Relaxed structures: Sc4RhPt2Pd

One point defect at a time was put into Sc4RhPt2Pd: Sc vacancy (next to 3 Pd, 4 Pt and 1 Rh); Sc-on-Pd antisite; Pt-on-Pd antisite. The perfect cell has 32 atoms. Its lattice was held, and the atoms relaxed.

Sc4RhPt2Pd (R-3m), relaxed in r2SCAN+SOC:
{"group": "R-3m", "cell": {"a": 4.617, "c": 22.629}, "sites": [["Pd", "3b", 0, 0, 0.5], ["Pt", "6c", 0, 0, 0.2504], ["Rh", "3a", 0, 0, 0], ["Sc", "6c", 0, 0, 0.1237], ["Sc", "6c", 0, 0, 0.3739]]}

A neutral Sc vacancy (next to 3 Pd, 4 Pt and 1 Rh) in Sc4RhPt2Pd (R-3m), 32-atom cell, relaxed in r2SCAN:
{"group": "R3m", "cell": {"a": 9.241, "c": 22.638}, "sites": [["Pd", "3a", 0, 0, 0.4959], ["Pd", "9b", 0.1717, 0.3435, 0.8322], ["Pt", "3a", 0, 0, 0.2516], ["Pt", "3a", 0, 0, 0.7442], ["Pt", "9b", 0.0133, 0.5067, 0.2513], ["Pt", "9b", 0.1688, 0.3375, 0.083], ["Rh", "3a", 0, 0, 0.0054], ["Rh", "9b", 0.007, 0.5035, 0.001], ["Sc", "3a", 0, 0, 0.1238], ["Sc", "3a", 0, 0, 0.3733], ["Sc", "3a", 0, 0, 0.6256], ["Sc", "9b", 0, 0.5, 0.8767], ["Sc", "9b", 0.0142, 0.5071, 0.6231], ["Sc", "9b", 0.1668, 0.3336, 0.7072], ["Sc", "9b", 0.1731, 0.3463, 0.4601]]}

A neutral Sc vacancy (next to 3 Pd, 4 Pt and 1 Rh) in Sc4RhPt2Pd (R-3m), 32-atom cell, relaxed in PBEsol:
{"group": "R3m", "cell": {"a": 9.171, "c": 22.464}, "sites": [["Pd", "3a", 0, 0, 0.5039], ["Pd", "9b", 0.0087, 0.5043, 0.501], ["Pt", "3a", 0, 0, 0.2554], ["Pt", "3a", 0, 0, 0.7484], ["Pt", "9b", 0.004, 0.502, 0.2503], ["Pt", "9b", 0.1727, 0.3454, 0.0822], ["Rh", "3a", 0, 0, 0.9947], ["Rh", "9b", 0.17, 0.3401, 0.3324], ["Sc", "3a", 0, 0, 0.3744], ["Sc", "3a", 0, 0, 0.6266], ["Sc", "3a", 0, 0, 0.876], ["Sc", "9b", 0.0002, 0.5001, 0.6262], ["Sc", "9b", 0.0124, 0.5062, 0.8734], ["Sc", "9b", "1/6", "1/3", 0.4567], ["Sc", "9b", 0.1736, 0.3472, 0.7102]]}

A neutral Sc-on-Pd antisite in Sc4RhPt2Pd (R-3m), 32-atom cell, relaxed in r2SCAN:
{"group": "R-3m", "cell": {"a": 9.241, "c": 22.638}, "sites": [["Pd", "9e", 0, 0.5, 0], ["Pt", "6c", 0, 0, 0.25], ["Pt", "18h", 0.0099, 0.505, 0.7485], ["Rh", "3b", 0, 0, 0.5], ["Rh", "9d", 0, 0.5, 0.5], ["Sc", "3a", 0, 0, 0], ["Sc", "6c", 0, 0, 0.1309], ["Sc", "6c", 0, 0, 0.3773], ["Sc", "18h", 0.0025, 0.5013, 0.1265], ["Sc", "18h", 0.013, 0.5065, 0.3779]]}

A neutral Sc-on-Pd antisite in Sc4RhPt2Pd (R-3m), 32-atom cell, relaxed in PBEsol:
{"group": "R-3m", "cell": {"a": 9.171, "c": 22.464}, "sites": [["Pd", "9d", 0, 0.5, 0.5], ["Pt", "6c", 0, 0, 0.2499], ["Pt", "18h", 0.0064, 0.5032, 0.2492], ["Rh", "3a", 0, 0, 0], ["Rh", "9e", 0, 0.5, 0], ["Sc", "3b", 0, 0, 0.5], ["Sc", "6c", 0, 0, 0.1229], ["Sc", "6c", 0, 0, 0.3697], ["Sc", "18h", 0.002, 0.501, 0.6263], ["Sc", "18h", 0.0112, 0.5056, 0.8777]]}

A neutral Pt-on-Pd antisite in Sc4RhPt2Pd (R-3m), 32-atom cell, relaxed in r2SCAN:
{"group": "R-3m", "cell": {"a": 9.241, "c": 22.638}, "sites": [["Pd", "9e", 0, 0.5, 0], ["Pt", "3a", 0, 0, 0], ["Pt", "6c", 0, 0, 0.2498], ["Pt", "18h", 0.0018, 0.5009, 0.2491], ["Rh", "3b", 0, 0, 0.5], ["Rh", "9d", 0, 0.5, 0.5], ["Sc", "6c", 0, 0, 0.1257], ["Sc", "6c", 0, 0, 0.3763], ["Sc", "18h", 0.0004, 0.5002, 0.8739], ["Sc", "18h", 0.0012, 0.5006, 0.6238]]}

A neutral Pt-on-Pd antisite in Sc4RhPt2Pd (R-3m), 32-atom cell, relaxed in PBEsol:
{"group": "R-3m", "cell": {"a": 9.171, "c": 22.464}, "sites": [["Pd", "9d", 0, 0.5, 0.5], ["Pt", "3b", 0, 0, 0.5], ["Pt", "6c", 0, 0, 0.2501], ["Pt", "18h", 0.0015, 0.5007, 0.7493], ["Rh", "3a", 0, 0, 0], ["Rh", "9e", 0, 0.5, 0], ["Sc", "6c", 0, 0, 0.1237], ["Sc", "6c", 0, 0, 0.3742], ["Sc", "18h", 0.0003, 0.5002, 0.3739], ["Sc", "18h", 0.001, 0.5005, 0.1238]]}

A neutral Pt-on-Pd antisite in Sc4RhPt2Pd (R-3m), 32-atom cell, relaxed in r2SCAN+SOC:
{"group": "R-3m", "cell": {"a": 9.235, "c": 22.629}, "sites": [["Pd", "9e", 0, 0.5, 0], ["Pt", "3a", 0, 0, 0], ["Pt", "6c", 0, 0, 0.2497], ["Pt", "18h", 0.0015, 0.5008, 0.2491], ["Rh", "3b", 0, 0, 0.5], ["Rh", "9d", 0, 0.5, 0.5], ["Sc", "6c", 0, 0, 0.1257], ["Sc", "6c", 0, 0, 0.3762], ["Sc", "18h", 0.0003, 0.5002, 0.874], ["Sc", "18h", 0.0013, 0.5006, 0.6239]]}
